Relaxed structures: SnSi5

In SnSi5, one Sn atom in 4 was replaced by As or Bi. All runs used one cell of 24 atoms, in which the atoms and the lattice relaxed.

As substituting for Sn in SnSi5 (P3m1), 1 in 4, relaxed in r2SCAN (VASP):
{"group": "P3m1", "cell": {"a": 7.897, "c": 9.666}, "sites": [["As", "1a", 0, 0, 0.1649], ["Si", "1a", 0, 0, 0.4234], ["Si", "1b", "1/3", "2/3", 0.0581], ["Si", "1b", "1/3", "2/3", 0.8163], ["Si", "1c", "2/3", "1/3", 0.5143], ["Si", "1c", "2/3", "1/3", 0.76], ["Si", "3d", 0.165, 0.33, 0.7471], ["Si", "3d", 0.1658, 0.3316, 0.5038], ["Si", "3d", 0.3237, 0.1619, 0.0689], ["Si", "3d", 0.3283, 0.1642, 0.8268], ["Si", "3d", 0.5006, 0.0012, 0.437], ["Sn", "3d", 0.004, 0.502, 0.1708]]}

As substituting for Sn in SnSi5 (P3m1), 1 in 4, relaxed in PBEsol (VASP):
{"group": "P3m1", "cell": {"a": 7.888, "c": 9.636}, "sites": [["As", "1a", 0, 0, 0.1652], ["Si", "1a", 0, 0, 0.4229], ["Si", "1b", "1/3", "2/3", 0.0573], ["Si", "1b", "1/3", "2/3", 0.8147], ["Si", "1c", "2/3", "1/3", 0.5148], ["Si", "1c", "2/3", "1/3", 0.761], ["Si", "3d", 0.1649, 0.3298, 0.747], ["Si", "3d", 0.1656, 0.3313, 0.5033], ["Si", "3d", 0.3243, 0.1622, 0.0691], ["Si", "3d", 0.3284, 0.1642, 0.8264], ["Si", "3d", 0.5007, 0.0015, 0.4377], ["Sn", "3d", 0.0044, 0.5022, 0.1713]]}

Bi substituting for Sn in SnSi5 (P3m1), 1 in 4, relaxed in r2SCAN (VASP):
{"group": "P3m1", "cell": {"a": 7.977, "c": 9.761}, "sites": [["Bi", "1a", 0, 0, 0.1685], ["Si", "1a", 0, 0, 0.4485], ["Si", "1b", "1/3", "2/3", 0.0625], ["Si", "1b", "1/3", "2/3", 0.8227], ["Si", "1c", "2/3", "1/3", 0.5078], ["Si", "1c", "2/3", "1/3", 0.7492], ["Si", "3d", 0.167, 0.334, 0.7503], ["Si", "3d", 0.1681, 0.3361, 0.5091], ["Si", "3d", 0.3332, 0.1666, 0.8203], ["Si", "3d", 0.3459, 0.1729, 0.0599], ["Si", "3d", 0.5003, 0.0006, 0.4366], ["Sn", "3d", 0.0035, 0.5018, 0.1707]]}
